Relaxed structures: Mg

Hydrostatic pressure was applied to Mg. The atoms and the lattice relaxed at each pressure.

Mg (P63/mmc), at 0.5 GPa, relaxed in PBEsol (VASP):
{"group": "P6_3/mmc", "cell": {"a": 3.156, "c": 5.147}, "sites": [["Mg", "2c", "1/3", "2/3", 0.25]]}

Mg (P63/mmc), at 0.5 GPa, relaxed in LAK (VASP):
{"group": "P6_3/mmc", "cell": {"a": 3.15, "c": 5.131}, "sites": [["Mg", "2c", "1/3", "2/3", 0.25]]}

Mg (P63/mmc), at 0.5 GPa, relaxed in LDA (SIESTA):
{"group": "P6_3/mmc", "cell": {"a": 3.11, "c": 5.085}, "sites": [["Mg", "2c", "1/3", "2/3", 0.25]]}

Mg (P63/mmc), at 1 GPa, relaxed in PBEsol (VASP):
{"group": "P6_3/mmc", "cell": {"a": 3.144, "c": 5.124}, "sites": [["Mg", "2c", "1/3", "2/3", 0.25]]}

Mg (P63/mmc), at 1 GPa, relaxed in LAK (VASP):
{"group": "P6_3/mmc", "cell": {"a": 3.139, "c": 5.111}, "sites": [["Mg", "2c", "1/3", "2/3", 0.25]]}

Mg (P63/mmc), at 1 GPa, relaxed in LDA (SIESTA):
{"group": "P6_3/mmc", "cell": {"a": 3.099, "c": 5.065}, "sites": [["Mg", "2c", "1/3", "2/3", 0.25]]}

Mg (P63/mmc), at 2 GPa, relaxed in PBEsol (VASP):
{"group": "P6_3/mmc", "cell": {"a": 3.121, "c": 5.081}, "sites": [["Mg", "2c", "1/3", "2/3", 0.25]]}

Mg (P63/mmc), at 2 GPa, relaxed in PBE (Quantum ESPRESSO):
{"group": "P6_3/mmc", "cell": {"a": 3.141, "c": 5.109}, "sites": [["Mg", "2c", "1/3", "2/3", 0.25]]}

Mg (P63/mmc), at 2 GPa, relaxed in LAK (VASP):
{"group": "P6_3/mmc", "cell": {"a": 3.117, "c": 5.074}, "sites": [["Mg", "2c", "1/3", "2/3", 0.25]]}

Mg (P63/mmc), at 2 GPa, relaxed in LDA (SIESTA):
{"group": "P6_3/mmc", "cell": {"a": 3.078, "c": 5.028}, "sites": [["Mg", "2c", "1/3", "2/3", 0.25]]}
